Computed properties of MoWB (P4/nbm)

This crystal was built from W2B (I4/mcm) by making a 2 + 2 superlattice of W and Mo (001) planes.

How was it computed?
The DFT code relaxed the cell in r2SCAN, with the DFT code's soft PAW datasets, plane waves to 500 eV, Gaussian smearing of 0.1 eV. A copy was also relaxed with the hybrid HSE06 and PBEsol.

Computing times, on virtual CPUs of a shared AMD EPYC server
Method | k-points | One run
r2SCAN | 5×5×3 | 59 s on 1 CPU
PBEsol | 5×5×3 | 40 s on 1 CPU
r2SCAN+SOC | 5×5×3 | 1.9 min on 2 CPUs
HSE06 | 5×5×3 | 77 s on 8 CPUs
One run is the wall time to compute the 24-atom cell from scratch, at fixed geometry with those k-points, plus any analysis of its bands, orbitals and charges, which differs between methods.

HSE06 tends to make a metal's bands too wide and its moments too large, so a GGA is often nearer to measurement. The density of states is a broadened average over interpolated bands, and can be 20% or more from the value at the Fermi level itself.

What does the calculation predict?
Formation energy (eV/atom): r2SCAN gives −0.302, HSE06 gives −0.311, PBEsol gives −0.337
Volume per atom (Å³): r2SCAN gives 12.20, HSE06 gives 12.08, PBEsol gives 12.03
Bulk modulus (GPa): PBEsol gives 329
Density of states within 0.4 eV of E_F (states/eV per atom): r2SCAN gives 0.55, HSE06 gives 0.44, PBEsol gives 0.58
Shear modulus (GPa): PBEsol gives 161
Debye temperature from elasticity (K): PBEsol gives 503

It has no band gap in r2SCAN, and the states at the Fermi level are mainly Mo d and W d. It has none in HSE06 either.

What is known of its stability?
At 0 K, PBEsol finds it unstable, with imaginary vibration at the zone centre (down to 82i cm⁻¹).

Where are the atoms?
{"space_group": "P4/nbm (No. 125, origin choice 1)", "abc_angstrom": [5.547, 5.547, 9.52], "angles": [90, 90, 90], "sites": [["B", "2a", 0, 0, 0], ["B", "2b", 0, 0, 0.5], ["B", "4g", 0, 0, 0.2514], ["Mo", "8m", 0.1692, 0.3308, 0.1247], ["W", "8m", 0.3299, 0.1701, 0.3747]]}